Relaxed structures: BaZn

The crystal structure of BaZn was changed from CsCl type to R-3m, Pmma or Cmcm. The composition was held, and the atoms and the lattice relaxed within each structure's symmetry.

BaZn (Pm-3m), relaxed in BEEF-vdW (VASP):
{"group": "Pm-3m", "cell": {"a": 4.132}, "sites": [["Ba", "1a", 0, 0, 0], ["Zn", "1b", 0.5, 0.5, 0.5]]}

BaZn (Pm-3m), relaxed in MS2 (GPAW):
{"group": "Pm-3m", "cell": {"a": 4.05}, "sites": [["Ba", "1a", 0, 0, 0], ["Zn", "1b", 0.5, 0.5, 0.5]]}

BaZn (Pm-3m), relaxed in LDA (SIESTA):
{"group": "Pm-3m", "cell": {"a": 3.797}, "sites": [["Ba", "1a", 0, 0, 0], ["Zn", "1b", 0.5, 0.5, 0.5]]}

BaZn (R-3m), relaxed in r2SCAN (our DFT code):
{"group": "R-3m", "cell": {"a": 4.679, "c": 25.554}, "sites": [["Ba", "6c", 0, 0, 0.0817], ["Zn", "6c", 0, 0, 0.3334]]}

BaZn (R-3m), relaxed in PBEsol (our DFT code):
{"group": "R-3m", "cell": {"a": 4.609, "c": 24.337}, "sites": [["Ba", "6c", 0, 0, 0.0836], ["Zn", "6c", 0, 0, 0.3335]]}

BaZn (R-3m), relaxed in BEEF-vdW (VASP):
{"group": "R-3m", "cell": {"a": 4.777, "c": 24.836}, "sites": [["Ba", "6c", 0, 0, 0.0846], ["Zn", "6c", 0, 0, 0.3335]]}

BaZn (R-3m), relaxed in MS2 (GPAW):
{"group": "R-3m", "cell": {"a": 4.636, "c": 25.168}, "sites": [["Ba", "6c", 0, 0, 0.0828], ["Zn", "6c", 0, 0, 0.3335]]}

BaZn (P4/mmm), relaxed in r2SCAN (our DFT code):
{"group": "P4/mmm", "cell": {"a": 4.082, "c": 4.081}, "sites": [["Ba", "1a", 0, 0, 0], ["Zn", "1d", 0.5, 0.5, 0.5]]}

BaZn (started in P4/mmm), relaxed in PBEsol (our DFT code):
{"group": "Pm-3m", "cell": {"a": 3.993}, "sites": [["Ba", "1a", 0, 0, 0], ["Zn", "1b", 0.5, 0.5, 0.5]]}

BaZn (P4/mmm), relaxed in BEEF-vdW (VASP):
{"group": "P4/mmm", "cell": {"a": 4.135, "c": 4.127}, "sites": [["Ba", "1a", 0, 0, 0], ["Zn", "1d", 0.5, 0.5, 0.5]]}

BaZn (P4/mmm), relaxed in MS2 (GPAW):
{"group": "P4/mmm", "cell": {"a": 4.053, "c": 4.05}, "sites": [["Ba", "1a", 0, 0, 0], ["Zn", "1d", 0.5, 0.5, 0.5]]}

BaZn (Cmcm), relaxed in r2SCAN (our DFT code):
{"group": "Cmcm", "cell": {"a": 5.355, "b": 11.294, "c": 4.612}, "sites": [["Ba", "4c", 0, 0.1505, 0.75], ["Zn", "4c", 0, 0.4583, 0.75]]}

BaZn (Cmcm), relaxed in BEEF-vdW (VASP):
{"group": "Cmcm", "cell": {"a": 5.24, "b": 11.862, "c": 4.695}, "sites": [["Ba", "4c", 0, 0.1461, 0.75], ["Zn", "4c", 0, 0.4459, 0.75]]}

BaZn (Cmcm), relaxed in MS2 (GPAW):
{"group": "Cmcm", "cell": {"a": 5.281, "b": 11.333, "c": 4.569}, "sites": [["Ba", "4c", 0, 0.15, 0.75], ["Zn", "4c", 0, 0.4565, 0.75]]}

BaZn (Cmcm), relaxed in LDA (SIESTA) (doubtful: it relaxed to a cell whose proportions differ from the given one's by over 8%):
{"group": "Cmcm", "cell": {"a": 4.723, "b": 11.028, "c": 4.478}, "sites": [["Ba", "4c", 0, 0.1507, 0.75], ["Zn", "4c", 0, 0.4502, 0.75]]}
